Monoclinic SnSiGe4N8 from first principles

SnSiGe4N8 was built from SnGe2N4 (Imma; itself made from Ge3N4 by substitution) by replacing 50% of the Sn by Si in an ordered pattern.

Method
Structure relaxed by PBEsol in our DFT code. Also run on that structure: the hybrid HSE06@PBE (GPAW). Relaxed separately: the machine-learned potential PET-OMAD-S.

Computing times, on virtual CPUs of a shared Intel Xeon (Granite Rapids) server
Method | k-points | One run
PBEsol (our DFT code) | 5×5×5 | 2 min on 1 CPU
r2SCAN+D3(BJ) (VASP) | 5×5×5 | not given
HSE06@PBE (GPAW) | 3×3×3 | not given
PET-OMAD-S | n/a | under 1 s on 1 CPU
One run is the wall time to compute the 14-atom cell from scratch, at fixed geometry with those k-points, plus any analysis of its bands, orbitals and charges, which differs between methods.

Structure
The crystal is monoclinic (C2/m). Its primitive cell in extended XYZ format, in Å:
14
Lattice="-2.9269 -2.9199 4.1369 2.969 2.9199 4.1669 -2.969 2.9199 -4.1669" pbc="T T T"
N -2.817 0.089 2.133
N -0.11 0.089 2.004
N -1.592 -1.46 4.136
N -1.41 1.46 0.102
N -1.335 4.38 0.001
N -1.517 1.46 4.035
N -0.11 2.831 2.004
N -2.817 2.831 2.133
Ge 0 2.92 0
Ge 0 0 0
Ge -3.004 1.46 -1.069
Ge 0.077 1.46 5.206
Si -1.463 1.46 2.068
Sn 1.485 1.46 2.083

Stability
At 0 K, PBEsol finds no imaginary vibration at the zone centre. Its PBEsol energy of mixing from SnGe2N4 and SiGe2N4 in the Imma structure is +33 meV/atom.

Properties
Property | PBEsol | HSE06@PBE | PET-OMAD-S
Band gap (eV) | 1.45 | 2.71 | n/a
Formation energy (eV/atom) | −0.176 | n/a | −0.221
Volume per atom (Å³) | 10.21 | n/a | 10.20
Mean static permittivity | 15.9 | n/a | n/a

In PBEsol the gap is direct; the valence edge is mainly N p; the conduction edge is mainly Ge s and N s. In VASP, PBEsol gives a formation energy of −0.220 eV/atom. Local-orbital LDA in the program CP2K disagrees on the formation energy, giving −0.459 eV/atom.